Tetragonal DyNi9P2 from first principles

The starting structure is that of YCo9Si2 (I41/amd), with Y replaced by Dy, Co replaced by Ni, and Si replaced by P.

VASP relaxed the atoms and the lattice in PBE, with PBE PAW potentials (P, Ni_pv, Dy_3), a 520 eV cutoff, Gaussian smearing of 0.1 eV and 5×5×5 k-points along the computed cell's own vectors. The spins are collinear and spin–orbit coupling is left out, so no moment has an orbital part. An atom's moment is the part within a sphere round it, so the atoms' moments needn't add up to the cell's.

Computing times, on virtual CPUs of a shared Intel Xeon server
Method | k-points | Work | Runs | Total CPU time
PBE (VASP) | 5×5×5 | 1 cell of 24 atoms, relaxed | 2 | 88 min
A total includes any relaxation, mostly from another method's geometry, and further runs for band edges, spin states, other properties or references, whose cells and meshes can differ.

The 4f electrons of Dy are frozen in the core, as in Dy³⁺, so no computed moment includes theirs. By Hund's rules the free ion has 10 μB, from spin and orbit together, and a crystal's field can lower that. The PBE formation energy is against the pure elements, each relaxed by the same method, and has no fitted corrections. In a test on known compounds, such values lay typically 0.05 eV per atom from measured enthalpies, and over 0.18 in one case of ten. It doesn't show whether the crystal is stable against other compounds.

Property | Method and value
Net spin moment of the 24-atom cell, without the 4f electrons of Dy | PBE gives 0.00 μB
Formation energy | PBE gives −0.457 eV/atom
Volume | PBE gives 11.97 Å³ per atom

In PBE the state given has no atom with a moment of 0.1 μB or more, and no gap or one of under 0.1 eV. Its spins started with sizes of 1.5 μB on Ni. The crystal was relaxed from a start with parallel spins. No antiparallel start was tried, and one might keep its moments. The relaxation kept the symmetry of the atoms and their starting spins. Any distortions of under 0.02 Å were then averaged out.

The crystal is tetragonal (I41/amd). Its 24-atom cell in JSON:
{"lattice_angstrom": [[-4.8645, 4.8645, 3.0341], [4.8645, -4.8645, 3.0341], [4.8645, 4.8645, -3.0341]], "species": ["P", "P", "P", "P", "Ni", "Ni", "Ni", "Ni", "Ni", "Ni", "Ni", "Ni", "Ni", "Ni", "Ni", "Ni", "Ni", "Ni", "Ni", "Ni", "Ni", "Ni", "Dy", "Dy"], "fractional": [[0.375, 0.125, 0.25], [0.875, 0.625, 0.75], [0.875, 0.125, 0.25], [0.875, 0.125, 0.75], [0.0, 0.0, 0.0], [0.75, 0.25, 0.5], [0.4404, 0.2648, 0.5787], [0.4404, 0.8617, 0.1756], [0.0148, 0.6904, 0.0787], [0.0148, 0.9361, 0.3244], [0.6861, 0.2648, 0.8244], [0.6861, 0.8617, 0.4213], [0.6117, 0.6904, 0.6756], [0.6117, 0.9361, 0.9213], [0.3096, 0.9852, 0.9213], [0.3096, 0.3883, 0.3244], [0.7352, 0.5596, 0.4213], [0.7352, 0.3139, 0.1756], [0.0639, 0.9852, 0.6756], [0.0639, 0.3883, 0.0787], [0.1383, 0.5596, 0.8244], [0.1383, 0.3139, 0.5787], [0.25, 0.75, 0.5], [0.5, 0.5, 0.0]]}

Spin moments in μB, without the 4f electrons of Dy, in the same order of atoms:
PBE: 0.00 0.00 0.00 0.00 0.00 0.00 0.00 0.00 0.00 0.00 0.00 0.00 0.00 0.00 0.00 0.00 0.00 0.00 0.00 0.00 0.00 0.00 0.00 0.00